Crystal record: SrZrFe4Ge4 (C2/m)

SrZrFe4Ge4 was built from SrHfFe4Ge4 (C2/m; itself made from CeMn2Ge2 by substitution) by replacing Hf by Zr.

We optimised the atoms and lattice with plane-wave PBEsol in VASP, keeping the symmetry. We then ran SCAN (VASP) on the result. For comparison we relaxed it with the machine-learned potential MACE-MPA-0.

Computing times, on virtual CPUs of a shared Intel Xeon server
Method | k-points | One run
PBEsol (VASP) | 9×9×5 | 3.1 min on 16 CPUs
SCAN (VASP) | 9×9×5 | 11 min on 16 CPUs
MACE-MPA-0 | n/a | under 1 s on 1 CPU
One run is the wall time to compute the 10-atom cell from scratch, at fixed geometry with those k-points, plus any analysis of its bands, orbitals and charges, which differs between methods.

The density of states is a broadened average over interpolated bands, and can be 20% or more from the value at the Fermi level itself. Bulk SrZrFe4Ge4 was computed with parallel spins. At its relaxed geometry under PBEsol, one antiparallel start ends about 225 meV per magnetic atom higher, and no other order was tried. A review of the runs doubts the volume per atom, bulk modulus and formation energy from MACE-MPA-0, as this method may have relaxed the cell to another structure than the given one.

Formation energy (eV/atom): PBEsol gives −0.340, MACE-MPA-0 gives −0.281
Spin moment per atom (μB): PBEsol gives 0.70, SCAN gives 0.90
Volume per atom (Å³): PBEsol gives 15.96, MACE-MPA-0 gives 16.41
Bulk modulus (GPa): MACE-MPA-0 gives 84
Density of states at E_F (states/eV per atom): PBEsol gives 0.65, SCAN gives 0.50

It has no band gap in PBEsol, and the states at the Fermi level are mainly Fe d.

At 0 K, MACE-MPA-0 finds a vibration that is very soft or unstable.

The crystal is monoclinic (C2/m). Its primitive cell in POSCAR format:
SrZrFe4Ge4
1.0
5.5807 -2.0203 0.0084
5.5807 2.0203 0.0084
-2.8649 0 7.0752
Fe Ge Sr Zr
4 4 1 1
Direct
0.2332 0.2332 0.3856
0.7529 0.7529 0.2085
0.2471 0.2471 0.7915
0.7668 0.7668 0.6144
0.5917 0.5917 0.3287
0.3425 0.3425 0.1568
0.6575 0.6575 0.8432
0.4083 0.4083 0.6713
0 0 0
0 0 0.5